Monoclinic Pd2Au3CuSbSi3 from first principles

This crystal was built from Pd2Au3In2Sn3 (P2/m; itself made from Au3In2 by substitution) by replacing Sn by Si, then replacing In by Cu, then replacing 50% of the Cu by Sb in an ordered pattern.

Method
The geometry is from PBEsol (Quantum ESPRESSO, 45 Ry cutoff) under symmetry constraints. Single-point runs followed with LAK (VASP). Values from the machine-learned potential PET-OMat-S follow a separate relaxation.

Computing times, on virtual CPUs of a shared server
Method | k-points | One run
PBEsol (Quantum ESPRESSO) | 6×11×4 | 4.5 min on 8 CPUs
LAK (VASP) | 6×11×4 | not given
PET-OMat-S | n/a | under 1 s on 1 CPU
One run is the wall time to compute the 10-atom cell from scratch, at fixed geometry with those k-points, plus any analysis of its bands, orbitals and charges, which differs between methods.

A machine-learned potential finds that this structure, once disturbed, distorts and gains at least 50 meV per atom. The density of states is a broadened average over interpolated bands, and can be 20% or more from the value at the Fermi level itself.

Properties
Method | Formation energy (eV/atom) | Volume per atom (Å³) | Density of states within 0.4 eV of E_F (states/eV per atom)
PBEsol | −0.093 | 16.62 | 0.38
PET-OMat-S | −0.076 | 17.43 | n/a
LAK | n/a | n/a | 0.33

It has no band gap in PBEsol. Local-orbital RPBE in the program SIESTA has no result, as its relaxation didn't settle in 14 steps.

Stability
At 0 K, PET-OMat-S finds a vibration that is very soft or unstable.

Structure
{"space_group": "Pm (No. 6)", "abc_angstrom": [6.085, 2.841, 9.893], "angles": [90, 103.56, 90], "sites": [["Pd", "1a", 0.5239, 0, 0.7257], ["Pd", "1a", 0.5258, 0, 0.3018], ["Sb", "1b", 0.145, 0.5, 0.7659], ["Cu", "1b", 0.8137, 0.5, 0.1954], ["Si", "1b", 0.6544, 0.5, 0.9383], ["Si", "1b", 0.4038, 0.5, 0.0954], ["Si", "1b", 0.4518, 0.5, 0.5028], ["Au", "1a", 0.8311, 0, 0.5564], ["Au", "1a", 0.0393, 0, 0.0391], ["Au", "1a", 0.111, 0, 0.3792]]}